Relaxed structures: Zr11TiPdIn3

A second Ti atom was put on Zr sites at different distances from the first, in Ti-doped Zr12PdIn3. All runs used one cell of 16 atoms, in which the atoms and the lattice relaxed.

Zr11TiPdIn3 (P4mm), relaxed in r2SCAN:
{"group": "P4mm", "cell": {"a": 4.411, "c": 17.661}, "sites": [["In", "1b", 0.5, 0.5, 0.2463], ["In", "1b", 0.5, 0.5, 0.4971], ["In", "1b", 0.5, 0.5, 0.7539], ["Pd", "1b", 0.5, 0.5, 0.0025], ["Ti", "1a", 0, 0, 0.2454], ["Zr", "1a", 0, 0, 0.0027], ["Zr", "1a", 0, 0, 0.4973], ["Zr", "1a", 0, 0, 0.7543], ["Zr", "2c", 0, 0.5, 0.1248], ["Zr", "2c", 0, 0.5, 0.3695], ["Zr", "2c", 0, 0.5, 0.6246], ["Zr", "2c", 0, 0.5, 0.8814]]}

Zr11TiPdIn3 (P4mm), relaxed in PBEsol:
{"group": "P4mm", "cell": {"a": 4.357, "c": 17.452}, "sites": [["In", "1b", 0.5, 0.5, 0.2464], ["In", "1b", 0.5, 0.5, 0.4972], ["In", "1b", 0.5, 0.5, 0.7537], ["Pd", "1b", 0.5, 0.5, 0.0024], ["Ti", "1a", 0, 0, 0.2452], ["Zr", "1a", 0, 0, 0.0027], ["Zr", "1a", 0, 0, 0.4974], ["Zr", "1a", 0, 0, 0.7544], ["Zr", "2c", 0, 0.5, 0.1246], ["Zr", "2c", 0, 0.5, 0.3697], ["Zr", "2c", 0, 0.5, 0.6246], ["Zr", "2c", 0, 0.5, 0.8813]]}

Zr10Ti2PdIn3 (Pmm2), close pair, relaxed in r2SCAN:
{"group": "Pmm2", "cell": {"a": 4.368, "b": 4.405, "c": 17.562}, "sites": [["In", "1d", 0.5, 0.5, 0.2444], ["In", "1d", 0.5, 0.5, 0.5043], ["In", "1d", 0.5, 0.5, 0.758], ["Pd", "1d", 0.5, 0.5, 0.9923], ["Ti", "1a", 0, 0, 0.7616], ["Ti", "1c", 0.5, 0, 0.8731], ["Zr", "1a", 0, 0, 0.2442], ["Zr", "1a", 0, 0, 0.5042], ["Zr", "1a", 0, 0, 0.992], ["Zr", "1b", 0, 0.5, 0.1159], ["Zr", "1b", 0, 0.5, 0.3752], ["Zr", "1b", 0, 0.5, 0.6331], ["Zr", "1b", 0, 0.5, 0.8774], ["Zr", "1c", 0.5, 0, 0.1159], ["Zr", "1c", 0.5, 0, 0.3752], ["Zr", "1c", 0.5, 0, 0.6333]]}

Zr10Ti2PdIn3 (Pmm2), close pair, relaxed in PBEsol:
{"group": "Pmm2", "cell": {"a": 4.32, "b": 4.353, "c": 17.33}, "sites": [["In", "1d", 0.5, 0.5, 0.2445], ["In", "1d", 0.5, 0.5, 0.5042], ["In", "1d", 0.5, 0.5, 0.7579], ["Pd", "1d", 0.5, 0.5, 0.9924], ["Ti", "1a", 0, 0, 0.7617], ["Ti", "1c", 0.5, 0, 0.8737], ["Zr", "1a", 0, 0, 0.244], ["Zr", "1a", 0, 0, 0.5041], ["Zr", "1a", 0, 0, 0.992], ["Zr", "1b", 0, 0.5, 0.1157], ["Zr", "1b", 0, 0.5, 0.3752], ["Zr", "1b", 0, 0.5, 0.633], ["Zr", "1b", 0, 0.5, 0.8775], ["Zr", "1c", 0.5, 0, 0.1158], ["Zr", "1c", 0.5, 0, 0.3752], ["Zr", "1c", 0.5, 0, 0.6332]]}

Zr10Ti2PdIn3 (P4mm), middle pair, relaxed in r2SCAN:
{"group": "P4mm", "cell": {"a": 4.422, "c": 17.304}, "sites": [["In", "1b", 0.5, 0.5, 0.2414], ["In", "1b", 0.5, 0.5, 0.497], ["In", "1b", 0.5, 0.5, 0.7588], ["Pd", "1b", 0.5, 0.5, 0.0027], ["Ti", "1a", 0, 0, 0.0027], ["Ti", "1a", 0, 0, 0.2407], ["Zr", "1a", 0, 0, 0.4972], ["Zr", "1a", 0, 0, 0.7589], ["Zr", "2c", 0, 0.5, 0.1173], ["Zr", "2c", 0, 0.5, 0.3671], ["Zr", "2c", 0, 0.5, 0.6267], ["Zr", "2c", 0, 0.5, 0.8892]]}

Zr10Ti2PdIn3 (P4mm), middle pair, relaxed in PBEsol:
{"group": "P4mm", "cell": {"a": 4.368, "c": 17.101}, "sites": [["In", "1b", 0.5, 0.5, 0.2417], ["In", "1b", 0.5, 0.5, 0.4971], ["In", "1b", 0.5, 0.5, 0.7585], ["Pd", "1b", 0.5, 0.5, 0.0024], ["Ti", "1a", 0, 0, 0.0028], ["Ti", "1a", 0, 0, 0.2407], ["Zr", "1a", 0, 0, 0.4973], ["Zr", "1a", 0, 0, 0.7589], ["Zr", "2c", 0, 0.5, 0.1173], ["Zr", "2c", 0, 0.5, 0.3674], ["Zr", "2c", 0, 0.5, 0.6267], ["Zr", "2c", 0, 0.5, 0.889]]}

Zr10Ti2PdIn3 (Pmm2), far pair, relaxed in r2SCAN:
{"group": "Pmm2", "cell": {"a": 4.361, "b": 4.411, "c": 17.565}, "sites": [["In", "1d", 0.5, 0.5, 0.2419], ["In", "1d", 0.5, 0.5, 0.5015], ["In", "1d", 0.5, 0.5, 0.7554], ["Pd", "1d", 0.5, 0.5, 0.0023], ["Ti", "1a", 0, 0, 0.7561], ["Ti", "1c", 0.5, 0, 0.1203], ["Zr", "1a", 0, 0, 0.0025], ["Zr", "1a", 0, 0, 0.2396], ["Zr", "1a", 0, 0, 0.5013], ["Zr", "1b", 0, 0.5, 0.1164], ["Zr", "1b", 0, 0.5, 0.3728], ["Zr", "1b", 0, 0.5, 0.6306], ["Zr", "1b", 0, 0.5, 0.8781], ["Zr", "1c", 0.5, 0, 0.3728], ["Zr", "1c", 0.5, 0, 0.6308], ["Zr", "1c", 0.5, 0, 0.8776]]}

Zr10Ti2PdIn3 (Pmm2), far pair, relaxed in PBEsol:
{"group": "Pmm2", "cell": {"a": 4.313, "b": 4.359, "c": 17.337}, "sites": [["In", "1d", 0.5, 0.5, 0.242], ["In", "1d", 0.5, 0.5, 0.5014], ["In", "1d", 0.5, 0.5, 0.7552], ["Pd", "1d", 0.5, 0.5, 0.0027], ["Ti", "1a", 0, 0, 0.7563], ["Ti", "1c", 0.5, 0, 0.12], ["Zr", "1a", 0, 0, 0.0025], ["Zr", "1a", 0, 0, 0.2396], ["Zr", "1a", 0, 0, 0.5011], ["Zr", "1b", 0, 0.5, 0.1165], ["Zr", "1b", 0, 0.5, 0.3727], ["Zr", "1b", 0, 0.5, 0.6304], ["Zr", "1b", 0, 0.5, 0.8784], ["Zr", "1c", 0.5, 0, 0.3727], ["Zr", "1c", 0.5, 0, 0.6306], ["Zr", "1c", 0.5, 0, 0.878]]}
